Relaxed structures: LuSb2O4Cl

In LuSb2O4Cl, one O atom in 16 was replaced by N, P or S. All runs used one cell of 32 atoms, in which the atoms and the lattice relaxed.

N substituting for O in LuSb2O4Cl (P4/mmm), 1 in 16, spin-polarized, relaxed in r2SCAN:
32
Lattice="0 7.5397 0 -7.4518 0 0 3.7259 3.7698 8.7604" pbc="T T T"
Lu -3.726 3.776 0.002
Lu 0 3.772 0.022
Lu -3.726 7.534 0.002
Lu 0 7.537 0.022
O -3.726 1.885 1.31
N 0 1.885 1.343
O -5.56 3.815 1.375
O -1.892 3.815 1.375
O -3.726 5.655 1.375
O 0 5.655 1.379
O -5.56 7.495 1.375
O -1.892 7.495 1.375
Sb -5.651 1.885 2.357
Sb -1.8 1.885 2.357
Sb -5.575 5.655 2.424
Sb -1.876 5.655 2.424
Cl -3.726 3.764 4.4
Cl 0 3.757 4.411
Cl -3.726 7.545 4.4
Cl 0 7.553 4.411
Sb -1.868 5.655 6.348
Sb 1.868 5.655 6.348
Sb -1.869 9.425 6.344
Sb 1.869 9.425 6.344
O -1.866 3.777 7.389
O 1.866 3.777 7.389
O -3.726 5.655 7.383
O 0 5.655 7.386
O -1.866 7.532 7.389
O 1.866 7.532 7.389
O -3.726 9.425 7.39
O 0 9.425 7.405

N substituting for O in LuSb2O4Cl (P4/mmm), 1 in 16, spin-polarized, relaxed in PBEsol:
32
Lattice="0 7.5187 0 -7.4335 0 0 3.7167 3.7593 8.6004" pbc="T T T"
Lu -3.717 3.764 0.004
Lu 0 3.757 0.026
Lu -3.717 7.514 0.004
Lu 0 7.521 0.026
O -3.717 1.88 1.299
N 0 1.88 1.335
O -5.547 3.804 1.367
O -1.887 3.804 1.367
O -3.717 5.639 1.367
O 0 5.639 1.371
O -5.547 7.474 1.367
O -1.887 7.474 1.367
Sb -5.64 1.88 2.361
Sb -1.793 1.88 2.361
Sb -5.562 5.639 2.426
Sb -1.871 5.639 2.426
Cl 0 3.749 4.325
Cl -3.717 3.767 4.32
Cl -3.717 7.511 4.32
Cl 0 7.529 4.325
Sb -1.864 5.639 6.186
Sb 1.864 5.639 6.186
Sb -1.866 9.398 6.184
Sb 1.866 9.398 6.184
O -1.862 3.767 7.237
O 1.862 3.767 7.237
O -3.717 5.639 7.231
O 0 5.639 7.235
O -1.862 7.511 7.237
O 1.862 7.511 7.237
O -3.717 9.398 7.237
O 0 9.398 7.251

P substituting for O in LuSb2O4Cl (P4/mmm), 1 in 16, spin-polarized, relaxed in r2SCAN (doubtful: the cells may differ in a second way, such as a distortion that only some of them made, so their differences needn't come from the stated change):
32
Lattice="0.0112 7.654 0.1172 -7.7518 -0.0108 -0.0555 3.9468 3.9682 9.4921" pbc="T T T"
Lu -3.819 7.628 0.102
O -1.982 6.863 0.896
O -5.974 3.251 1.12
O -3.461 1.944 1.202
O -4.372 5.631 1.157
O 0.389 5.768 1.377
O -1.717 4.066 1.544
O -5.646 7.9 1.514
P -0.454 1.075 2.472
Sb -1.411 5.885 2.465
Sb -5.681 6.089 2.486
Sb -5.829 1.968 2.556
Sb -2.444 2.539 2.792
Cl -3.618 7.625 4.052
Cl 0.041 4.053 5.083
Cl 0.045 7.863 5.289
Cl -3.935 4.2 5.411
Sb 2.053 10.111 6.923
Sb 1.6 6.044 6.992
Sb -1.524 9.692 6.958
Sb -2.018 5.62 7.068
O 1.949 4.228 7.935
O -1.878 3.732 8.028
O 0.277 9.768 7.995
O -0.209 5.841 8.056
O -4.224 9.69 8.133
O -1.87 8.197 8.188
O 1.944 7.349 8.407
O -3.409 5.836 8.465
Lu -3.809 7.85 9.318
Lu 3.866 11.485 9.395
Lu -0.057 7.774 9.454

P substituting for O in LuSb2O4Cl (P4/mmm), 1 in 16, spin-polarized, relaxed in PBEsol (doubtful: the cells may differ in a second way, such as a distortion that only some of them made, so their differences needn't come from the stated change):
32
Lattice="-0.0084 7.6077 0.1223 -7.6759 0.0085 -0.0283 3.8668 3.9446 9.2245" pbc="T T T"
O -1.978 6.818 0.855
O -5.912 3.285 1.142
O -4.314 5.604 1.203
O -3.504 1.918 1.267
O 0.346 5.696 1.389
O -1.764 4.024 1.532
O -5.638 7.838 1.494
Sb -5.712 1.956 2.545
Sb -1.469 5.868 2.472
Sb -5.653 6.037 2.526
P -0.448 8.634 2.56
Sb -2.402 2.5 2.839
Cl -3.642 7.615 4.128
Cl 0.003 4.035 4.887
Cl 0.018 7.813 5.126
Cl -3.965 4.237 5.162
Sb 1.589 6.013 6.732
Sb -1.637 9.666 6.734
Sb 1.974 10.029 6.688
Sb -2.032 5.717 6.851
O 1.91 4.195 7.689
O -1.894 3.75 7.798
O -0.214 5.824 7.838
O 0.191 9.71 7.775
O -1.899 8.057 7.895
O -4.13 9.657 7.864
O 1.893 7.382 8.122
O -3.465 5.836 8.232
Lu -3.828 7.833 9.109
Lu -3.872 11.433 9.122
Lu -0.073 7.745 9.221
Lu 0.048 11.527 9.322

S substituting for O in LuSb2O4Cl (P4/mmm), 1 in 16, relaxed in r2SCAN (doubtful: the cells may differ in a second way, such as a distortion that only some of them made, so their differences needn't come from the stated change):
32
Lattice="-0.0342 7.867 0.1412 -7.7328 0.0309 -0.0285 3.8795 4.0834 9.0607" pbc="T T T"
Lu -0.087 4.015 0.073
O -5.716 7.126 0.963
O -1.948 3.404 1.1
O -0.581 5.904 1.215
O -4.183 2.105 1.539
O -5.849 4.225 1.478
S 0.294 1.624 1.623
O -3.582 5.682 1.587
O -2.321 8.09 1.611
Sb -2.195 2.017 2.471
Sb -5.444 5.976 2.454
Sb -1.919 6.317 2.558
Sb -5.642 2.602 2.822
Cl -4.059 8.092 4.564
Cl -0.021 4.096 4.742
Cl -3.791 4.199 4.898
Cl 0.022 7.988 4.918
Sb -2.311 6.063 6.503
Sb 1.88 6.44 6.597
Sb -1.909 9.531 6.582
Sb 1.6 10.096 6.624
O -4.085 6.178 7.618
O 1.928 8.297 7.634
O -1.892 4.61 7.706
O -1.864 7.762 7.708
O -0.228 9.961 7.708
O -3.398 9.878 7.81
O 1.963 3.574 7.863
O 0.527 6.075 7.973
Lu -0.011 4.137 8.838
Lu -3.754 11.712 8.884
Lu 0.064 7.939 9.091

S substituting for O in LuSb2O4Cl (P4/mmm), 1 in 16, relaxed in PBEsol (doubtful: the cells may differ in a second way, such as a distortion that only some of them made, so their differences needn't come from the stated change):
32
Lattice="0.0414 7.6605 0.1001 -7.6205 -0.0426 -0.0867 3.9304 3.9695 8.8874" pbc="T T T"
O -5.693 6.813 0.848
O -1.982 3.286 1.058
O -0.502 5.652 1.148
O -1.936 7.849 1.431
O -4.074 1.76 1.498
O -3.472 5.72 1.524
S 0.378 1.725 1.588
O -5.516 4.03 1.575
Sb -2.072 1.915 2.455
Sb -5.328 5.823 2.473
Sb -1.772 6.105 2.554
Sb -5.44 2.394 2.86
Cl 0.12 4.015 4.507
Cl -3.577 4.12 4.485
Cl -3.721 7.728 4.549
Cl 0.132 7.812 4.766
Sb -1.899 5.893 6.412
Sb -1.723 9.625 6.443
Sb 1.951 5.873 6.469
Sb 1.955 9.717 6.464
O -1.801 4.044 7.322
O -3.828 5.819 7.44
O -3.612 9.636 7.351
O 1.961 3.837 7.486
O 2.002 7.9 7.465
O 0.2 5.877 7.605
O -1.823 7.697 7.586
O 0.055 9.674 7.593
Lu -3.65 11.39 8.702
Lu 0.041 3.954 8.775
Lu 3.791 7.843 8.821
Lu 0.127 7.746 8.856
